Relaxed structures: Cd4SSe2Te

One point defect at a time was put into Cd4SSe2Te: Cd vacancy (site 5 of 8); F interstitial. The perfect cell has 48 atoms. Its lattice was held, and the atoms relaxed.

Cd4SSe2Te (R3m), relaxed in r2SCAN:
{"group": "R3m", "cell": {"a": 4.365, "c": 85.643}, "sites": [["Cd", "3a", 0, 0, 0.0041], ["Cd", "3a", 0, 0, 0.1242], ["Cd", "3a", 0, 0, 0.2445], ["Cd", "3a", 0, 0, 0.3784], ["Cd", "3a", 0, 0, 0.4986], ["Cd", "3a", 0, 0, 0.6245], ["Cd", "3a", 0, 0, 0.7529], ["Cd", "3a", 0, 0, 0.8731], ["S", "3a", 0, 0, 0.7826], ["S", "3a", 0, 0, 0.9029], ["Se", "3a", 0, 0, 0.035], ["Se", "3a", 0, 0, 0.1552], ["Se", "3a", 0, 0, 0.4094], ["Se", "3a", 0, 0, 0.5296], ["Te", "3a", 0, 0, 0.2776], ["Te", "3a", 0, 0, 0.6573]]}

Cd4SSe2Te (R3m), relaxed in PBEsol:
{"group": "R3m", "cell": {"a": 4.323, "c": 84.934}, "sites": [["Cd", "3a", 0, 0, 0.1269], ["Cd", "3a", 0, 0, 0.247], ["Cd", "3a", 0, 0, 0.3755], ["Cd", "3a", 0, 0, 0.5014], ["Cd", "3a", 0, 0, 0.6215], ["Cd", "3a", 0, 0, 0.7556], ["Cd", "3a", 0, 0, 0.8758], ["Cd", "3a", 0, 0, 0.9958], ["S", "3a", 0, 0, 0.0971], ["S", "3a", 0, 0, 0.2173], ["Se", "3a", 0, 0, 0.4703], ["Se", "3a", 0, 0, 0.5906], ["Se", "3a", 0, 0, 0.8448], ["Se", "3a", 0, 0, 0.9651], ["Te", "3a", 0, 0, 0.3428], ["Te", "3a", 0, 0, 0.7224]]}

Cd4SSe2Te (R3m), relaxed in r2SCAN+D3(BJ):
{"group": "R3m", "cell": {"a": 4.34, "c": 85.172}, "sites": [["Cd", "3a", 0, 0, 0.0042], ["Cd", "3a", 0, 0, 0.1241], ["Cd", "3a", 0, 0, 0.2445], ["Cd", "3a", 0, 0, 0.3784], ["Cd", "3a", 0, 0, 0.4986], ["Cd", "3a", 0, 0, 0.6245], ["Cd", "3a", 0, 0, 0.7529], ["Cd", "3a", 0, 0, 0.8731], ["S", "3a", 0, 0, 0.7827], ["S", "3a", 0, 0, 0.9029], ["Se", "3a", 0, 0, 0.035], ["Se", "3a", 0, 0, 0.1552], ["Se", "3a", 0, 0, 0.4095], ["Se", "3a", 0, 0, 0.5296], ["Te", "3a", 0, 0, 0.2775], ["Te", "3a", 0, 0, 0.6573]]}

A neutral Cd vacancy (site 5 of 8) in Cd4SSe2Te (R3m), 48-atom cell, relaxed in r2SCAN:
47
Lattice="0 7.5608 0 6.5479 3.7804 0 -2.1826 -1.2601 -28.5477" pbc="T T T"
Cd 0.001 2.521 -28.167
Cd 4.363 2.522 -28.167
Cd 2.183 6.298 -28.167
Se 0 2.52 -25.541
Se 4.365 2.521 -25.541
Se 2.183 6.3 -25.541
Cd 2.183 1.26 -24.622
Cd 0 5.041 -24.622
Cd 4.366 5.041 -24.617
Se 2.183 1.26 -21.988
Se 0.001 5.041 -21.988
Se 4.366 5.041 -21.982
Cd 2.181 3.78 -21.062
Cd 0.003 7.56 -21.062
Cd 4.366 7.564 -21.062
S 2.179 3.779 -18.539
S 0.006 7.559 -18.539
S 4.366 7.567 -18.539
Cd -0.004 2.518 -17.747
Cd 4.366 2.527 -17.748
Cd 2.189 6.298 -17.748
Se -0.085 2.471 -15.122
Se 4.366 2.619 -15.122
Se 2.268 6.252 -15.122
Cd 2.183 1.261 -14.453
Cd 0 5.04 -14.453
Se 4.365 5.04 -11.989
Se 2.182 1.26 -11.742
Se 0 5.04 -11.742
Cd -0.079 0.045 -11.016
Cd 2.261 3.825 -11.015
Cd 4.365 7.47 -11.016
S -0.008 0.004 -8.394
S 2.189 3.784 -8.393
S 4.364 7.552 -8.394
Cd 0.004 2.523 -7.752
Cd 2.177 6.303 -7.752
Cd 4.365 10.075 -7.752
Te 0.002 2.522 -4.839
Te 2.179 6.302 -4.839
Te 4.365 10.077 -4.839
Cd 4.364 5.04 -3.656
Cd 2.182 1.26 -3.644
Cd -0.001 5.04 -3.644
Te 2.182 1.26 -0.826
Te 0 5.041 -0.826
Te 4.365 5.04 -0.834

A neutral Cd vacancy (site 5 of 8) in Cd4SSe2Te (R3m), 48-atom cell, relaxed in PBEsol:
47
Lattice="0 7.4881 0 6.4849 3.744 0 -2.1616 -1.248 -28.3113" pbc="T T T"
Cd 0.001 2.497 -27.935
Cd 4.319 2.498 -27.935
Cd 2.161 6.236 -27.935
Se -0.002 2.495 -25.33
Se 4.322 2.497 -25.33
Se 2.162 6.238 -25.33
Cd 2.161 1.247 -24.413
Cd -0.001 4.992 -24.413
Cd 4.323 4.992 -24.405
Se 2.162 1.248 -21.796
Se 0 4.992 -21.796
Se 4.323 4.992 -21.789
Cd 2.159 3.743 -20.87
Cd 0.003 7.487 -20.87
Cd 4.323 7.491 -20.87
S 2.157 3.741 -18.366
S 0.007 7.485 -18.366
S 4.324 7.495 -18.366
Cd -0.002 2.495 -17.578
Cd 4.324 2.501 -17.579
Cd 2.166 6.239 -17.579
Se -0.118 2.428 -14.97
Se 4.324 2.634 -14.97
Se 2.282 6.172 -14.97
Cd 2.162 1.249 -14.349
Cd 0.001 4.992 -14.349
Se 4.323 4.992 -11.97
Se 2.162 1.248 -11.656
Se 0.001 4.992 -11.656
Cd -0.091 0.053 -10.936
Cd 2.254 3.797 -10.935
Cd 4.324 7.383 -10.936
S -0.01 0.006 -8.34
S 2.171 3.75 -8.34
S 4.323 7.477 -8.34
Cd 0.007 2.5 -7.692
Cd 2.155 6.244 -7.692
Cd 4.323 9.976 -7.692
Te 0.003 2.498 -4.81
Te 2.157 6.242 -4.811
Te 4.323 9.979 -4.811
Cd 2.161 1.248 -3.617
Cd 0 4.992 -3.617
Cd 4.323 4.992 -3.632
Te 2.161 1.247 -0.827
Te -0.001 4.992 -0.827
Te 4.322 4.991 -0.838

A neutral F interstitial in Cd4SSe2Te (R3m), 48-atom cell, relaxed in r2SCAN:
49
Lattice="0 7.5608 0 6.5479 3.7804 0 -2.1826 -1.2601 -28.5477" pbc="T T T"
Cd 0.16 2.613 -28.143
Cd 4.205 2.613 -28.144
Cd 2.183 6.116 -28.144
Se 0.017 2.53 -25.516
Se 4.348 2.531 -25.516
Se 2.183 6.281 -25.516
Cd -0.01 5.046 -24.647
Cd 4.375 5.046 -24.643
Cd 2.183 8.809 -24.647
Se -0.005 5.043 -22.009
Se 4.37 5.043 -22.004
Se 2.183 8.815 -22.009
Cd 2.181 3.78 -21.148
Cd 0.001 7.56 -21.131
Cd 4.365 7.562 -21.131
S 2.178 3.778 -18.614
S 0.005 7.558 -18.601
S 4.365 7.566 -18.601
Cd -0.005 2.517 -17.894
Cd 4.363 2.53 -17.894
Cd 2.19 6.294 -17.894
Se -0.013 2.513 -15.253
Se 4.364 2.536 -15.253
Se 2.196 6.292 -15.253
Cd -0.001 5.041 -14.416
Cd 2.183 8.82 -14.416
Cd 4.366 5.041 -14.328
Se 2.183 1.26 -11.784
Se 0 5.041 -11.784
Se 4.365 5.041 -11.681
Cd 2.151 3.762 -10.876
Cd 0.032 7.542 -10.875
Cd 4.365 7.598 -10.875
S 2.033 3.694 -8.351
S 0.15 7.474 -8.35
S 4.365 7.734 -8.35
Cd -0.231 2.387 -7.678
Cd 4.365 2.788 -7.678
Cd 2.414 6.167 -7.678
F 4.365 5.041 -6.743
Te 0.185 2.627 -4.73
Te 1.998 6.407 -4.731
Te 4.365 9.868 -4.731
Cd 4.365 5.04 -4.344
Cd 2.182 1.26 -3.344
Cd -0.001 5.041 -3.344
Te 4.365 5.04 -1.083
Te 2.183 1.26 -0.593
Te 0 5.041 -0.593

A neutral F interstitial in Cd4SSe2Te (R3m), 48-atom cell, relaxed in PBEsol:
49
Lattice="0 7.4881 0 6.4849 3.744 0 -2.1616 -1.248 -28.3113" pbc="T T T"
Cd 0.154 2.585 -27.922
Cd 4.165 2.585 -27.922
Cd 2.16 6.058 -27.922
Se 0.014 2.504 -25.317
Se 4.304 2.505 -25.317
Se 2.16 6.219 -25.317
Cd -0.012 4.997 -24.451
Cd 2.159 8.723 -24.451
Cd 4.331 4.997 -24.447
Se -0.006 4.994 -21.834
Se 4.327 4.994 -21.83
Se 2.16 8.73 -21.834
Cd 2.159 3.743 -20.975
Cd 0 7.487 -20.957
Cd 4.322 7.489 -20.957
S 2.157 3.741 -18.461
S 0.004 7.485 -18.447
S 4.323 7.493 -18.447
Cd -0.004 2.494 -17.75
Cd 4.321 2.504 -17.75
Cd 2.168 6.234 -17.75
Se -0.011 2.49 -15.128
Se 4.324 2.511 -15.128
Se 2.175 6.233 -15.128
Cd 2.163 1.248 -14.291
Cd 0.001 4.993 -14.291
Cd 4.325 4.993 -14.211
Se 2.164 1.249 -11.679
Se 0.002 4.993 -11.679
Se 4.325 4.993 -11.586
Cd 2.135 3.729 -10.776
Cd 0.03 7.473 -10.775
Cd 4.325 7.522 -10.775
S 2.02 3.663 -8.271
S 0.145 7.407 -8.271
S 4.325 7.654 -8.271
Cd -0.215 2.372 -7.604
Cd 4.325 2.748 -7.604
Cd 2.38 6.116 -7.604
F 4.325 4.993 -6.657
Te 0.179 2.599 -4.699
Te 1.984 6.343 -4.7
Te 4.324 9.779 -4.7
Cd 4.324 4.992 -4.221
Cd 2.162 1.248 -3.327
Cd 0 4.993 -3.327
Te 4.321 4.991 -1.092
Te 2.16 1.247 -0.601
Te -0.002 4.991 -0.601

A neutral F interstitial in Cd4SSe2Te (R3m), 48-atom cell, relaxed in r2SCAN+D3(BJ):
49
Lattice="0 7.5179 0 6.5107 3.7589 0 -2.1702 -1.253 -28.3907" pbc="T T T"
Cd 0.172 2.605 -27.994
Cd 4.168 2.606 -27.994
Cd 2.171 6.065 -27.994
Se 0.019 2.517 -25.379
Se 4.32 2.518 -25.379
Se 2.171 6.241 -25.379
Cd -0.014 5.019 -24.515
Cd 4.353 5.019 -24.51
Cd 2.17 8.755 -24.515
Se -0.006 5.015 -21.889
Se 4.346 5.015 -21.884
Se 2.17 8.764 -21.889
Cd 2.168 3.758 -21.035
Cd 0.001 7.517 -21.014
Cd 4.34 7.52 -21.014
S 2.165 3.756 -18.511
S 0.006 7.515 -18.495
S 4.34 7.524 -18.495
Cd -0.005 2.503 -17.799
Cd 4.338 2.517 -17.799
Cd 2.178 6.257 -17.799
Se -0.014 2.498 -15.169
Se 4.34 2.524 -15.169
Se 2.186 6.255 -15.169
Cd -0.001 5.013 -14.339
Cd 2.17 8.77 -14.339
Cd 4.341 5.012 -14.24
Se 2.171 1.253 -11.719
Se 0 5.012 -11.719
Se 4.341 5.012 -11.606
Cd 2.137 3.74 -10.812
Cd 0.034 7.499 -10.812
Cd 4.341 7.557 -10.812
S 2.017 3.671 -8.298
S 0.154 7.429 -8.297
S 4.341 7.695 -8.297
Cd -0.223 2.377 -7.637
Cd 4.341 2.764 -7.637
Cd 2.394 6.136 -7.637
F 4.341 5.012 -6.707
Te 0.19 2.616 -4.709
Te 1.98 6.374 -4.709
Te 4.34 9.804 -4.709
Cd 4.34 5.012 -4.313
Cd 2.17 1.252 -3.313
Cd -0.001 5.012 -3.313
Te 4.34 5.012 -1.115
Te 2.171 1.253 -0.579
Te 0 5.012 -0.579
